Tetragonal PbCu2S2 from first principles

PbCu2S2 was built from BaCu2S2 (I4/mmm) by replacing Ba by Pb.

How was it computed?
We optimised the atoms and lattice with plane-wave r2SCAN in our DFT code, keeping the symmetry. We then ran the hybrid PBE0 (VASP) on the result. For comparison we relaxed it with PBEsol (our DFT code).

Computing times, on virtual CPUs of a shared Intel Xeon (Granite Rapids) server
Method | k-points | One run
r2SCAN (our DFT code) | 6×6×6 | 16 s on 1 CPU
r2SCAN (VASP) | 6×6×6 | not given
PBEsol (our DFT code) | 6×6×6 | 7.2 s on 1 CPU
rSCAN (GPAW) | 6×6×6 | not given
PBE0 (VASP) | 4×4×4 | not given
One run is the wall time to compute the 5-atom cell from scratch, at fixed geometry with those k-points, plus any analysis of its bands, orbitals and charges, which differs between methods.

A machine-learned potential finds that this structure, once disturbed, distorts and gains at least 15 meV per atom. The PBE0 k-mesh misses a band edge, which was reached by a step of 0.60 eV along the r2SCAN bands. Spin-orbit coupling is left out of the properties listed below, though the crystal holds Pb. The formation energy's elemental references include the S8 molecule.

Where are the atoms?
The crystal is tetragonal (I4/mmm). Its primitive cell in extended XYZ format, in Å:
5
Lattice="0 -3.7248 0 -3.7248 0 0 1.8624 -1.8624 -6.451" pbc="T T T"
S 0 -3.725 -4.722
S -1.862 -1.862 -1.729
Cu -1.862 -3.725 -3.225
Cu 0 -1.862 -3.225
Pb 0 0 0

What does the calculation predict?
Property | r2SCAN | PBE0 | PBEsol
Band gap (eV) | 0.33 | 1.60 | 0.00
Formation energy (eV/atom) | −0.350 | n/a | −0.289
Volume per atom (Å³) | 17.90 | n/a | 17.26
Bulk modulus (GPa) | 79 | n/a | 84
Shear modulus (GPa) | 24 | n/a | 27

In r2SCAN the gap is nearly direct; the valence edge is mainly Cu d and S p; the conduction edge is mainly Pb p and S s.

What is known of its stability?
At 0 K, PBEsol finds a vibration that is very soft or unstable, though local-orbital AM05 in the program SIESTA finds no imaginary vibration at the zone centre.